Relaxed structures: MgGeN2

In MgGeN2, one Ge atom in 8 was replaced by Sc or Ta. All runs used one cell of 32 atoms, in which the atoms and the lattice relaxed.

Sc substituting for Ge in MgGeN2 (Pna21), 1 in 8, spin-polarized, relaxed in r2SCAN (VASP):
32
Lattice="-5.5778 0.0028 -5.1726 5.5873 -0.0025 -5.1827 0.0079 -6.6473 -5.1775" pbc="T T T"
N 0.583 -5.68 -13.394
Ge -0.386 -4.138 -12.861
N 2.46 -5.965 -11.035
N -3.192 -5.902 -11.044
N -0.305 -4.04 -10.989
Mg 0.495 -5.816 -10.378
Mg -2.27 -4.154 -10.368
Mg 3.268 -4.173 -10.352
Ge 0.43 -2.492 -10.289
N -2.459 -0.714 -8.45
N 0.35 -2.635 -8.404
N 0.585 -5.718 -8.296
N -2.235 -4.284 -8.268
N 3.385 -4.306 -8.244
Mg 2.363 -2.514 -7.815
Mg -0.487 -0.806 -7.822
Ge -3.194 -5.802 -7.713
Ge 2.377 -5.814 -7.742
Ge -0.422 -4.218 -7.746
Mg -3.27 -2.507 -7.744
N -0.42 -4.176 -5.917
N 2.433 -2.377 -5.728
N -0.69 -0.784 -5.726
N -3.346 -2.365 -5.614
N 5.081 -0.937 -5.611
Sc 0.428 -2.47 -5.236
Ge 3.261 -0.845 -5.152
Mg 0.463 -5.818 -5.144
Ge -2.431 -0.786 -5.141
N -2.447 -0.684 -3.271
N 0.337 -2.609 -3.179
Mg -0.466 -0.822 -2.556

Sc substituting for Ge in MgGeN2 (Pna21), 1 in 8, spin-polarized, relaxed in PBEsol (VASP):
32
Lattice="-5.5789 0.0065 -5.1725 5.5865 -0.0001 -5.1807 0.0078 -6.6584 -5.1725" pbc="T T T"
N 0.579 -5.685 -13.386
Ge -0.388 -4.144 -12.854
N 2.463 -5.97 -11.03
N -3.191 -5.91 -11.039
N -0.305 -4.046 -10.981
Mg 0.491 -5.835 -10.375
Mg -2.28 -4.154 -10.365
Mg 3.265 -4.169 -10.35
Ge 0.427 -2.489 -10.293
N -2.46 -0.705 -8.451
N 0.343 -2.635 -8.408
N 0.585 -5.72 -8.287
N -2.236 -4.289 -8.263
N 3.384 -4.309 -8.236
Mg 2.358 -2.511 -7.81
Mg -0.487 -0.804 -7.801
Ge -3.195 -5.809 -7.712
Ge 2.378 -5.821 -7.736
Ge -0.423 -4.218 -7.744
Mg -3.264 -2.506 -7.746
N -0.415 -4.171 -5.913
N 2.424 -2.373 -5.721
N -0.678 -0.809 -5.711
N -3.348 -2.363 -5.613
N 5.079 -0.938 -5.616
Sc 0.43 -2.477 -5.218
Ge 3.259 -0.842 -5.153
Mg 0.461 -5.825 -5.143
Ge -2.422 -0.783 -5.146
N -2.454 -0.681 -3.273
N 0.337 -2.619 -3.171
Mg -0.468 -0.821 -2.57

Ta substituting for Ge in MgGeN2 (Pna21), 1 in 8, spin-polarized, relaxed in r2SCAN (VASP):
32
Lattice="-5.5953 0.0056 -5.203 5.5904 -0.0292 -5.1977 0.0183 -6.6153 -5.2154" pbc="T T T"
N 0.578 -5.667 -13.485
Ge -0.399 -4.155 -12.93
N 2.47 -5.955 -11.102
N -3.192 -5.892 -11.12
N -0.318 -4.048 -11.063
Mg 0.503 -5.83 -10.442
Mg -2.269 -4.179 -10.411
Mg 3.27 -4.17 -10.405
Ge 0.417 -2.495 -10.352
N 0.349 -2.615 -8.471
N -2.455 -0.714 -8.498
N 0.595 -5.691 -8.355
N -2.239 -4.267 -8.317
N 3.4 -4.281 -8.299
Ge -3.205 -5.781 -7.768
Ge 2.39 -5.798 -7.787
Ge -0.422 -4.192 -7.831
Mg -3.25 -2.491 -7.772
Mg 2.346 -2.524 -7.824
Mg -0.497 -0.813 -7.821
N -0.381 -4.074 -5.971
N -3.373 -2.368 -5.67
N 2.384 -2.421 -5.695
N 5.062 -0.957 -5.664
N -0.68 -0.899 -5.715
Mg 0.479 -5.784 -5.192
Ta 0.447 -2.457 -5.2
Ge 3.26 -0.853 -5.164
Ge -2.458 -0.803 -5.161
N -2.468 -0.692 -3.288
N 0.361 -2.563 -3.213
Mg -0.49 -0.79 -2.57

Ta substituting for Ge in MgGeN2 (Pna21), 1 in 8, spin-polarized, relaxed in PBEsol (VASP):
32
Lattice="-5.5957 0.0038 -5.2046 5.5936 -0.025 -5.2024 0.0162 -6.6329 -5.217" pbc="T T T"
N 0.577 -5.683 -13.488
Ge -0.402 -4.173 -12.934
N 2.479 -5.961 -11.107
N -3.188 -5.909 -11.125
N -0.319 -4.057 -11.069
Mg 0.507 -5.845 -10.446
Mg -2.277 -4.187 -10.416
Mg 3.27 -4.17 -10.409
Ge 0.417 -2.499 -10.362
N 0.348 -2.623 -8.48
N -2.452 -0.715 -8.501
N 0.596 -5.707 -8.355
N -2.243 -4.278 -8.319
N 3.397 -4.291 -8.299
Ge -3.206 -5.797 -7.771
Ge 2.392 -5.813 -7.79
Ge -0.421 -4.203 -7.839
Mg -3.249 -2.499 -7.781
Mg 2.344 -2.526 -7.83
Mg -0.488 -0.819 -7.824
N -0.37 -4.071 -5.967
N -3.375 -2.373 -5.677
N 2.37 -2.41 -5.695
N 5.063 -0.957 -5.672
N -0.665 -0.914 -5.711
Mg 0.478 -5.8 -5.192
Ta 0.448 -2.466 -5.199
Ge -2.458 -0.808 -5.164
Ge 3.263 -0.843 -5.166
N -2.469 -0.693 -3.289
N 0.351 -2.582 -3.228
Mg -0.489 -0.792 -2.576
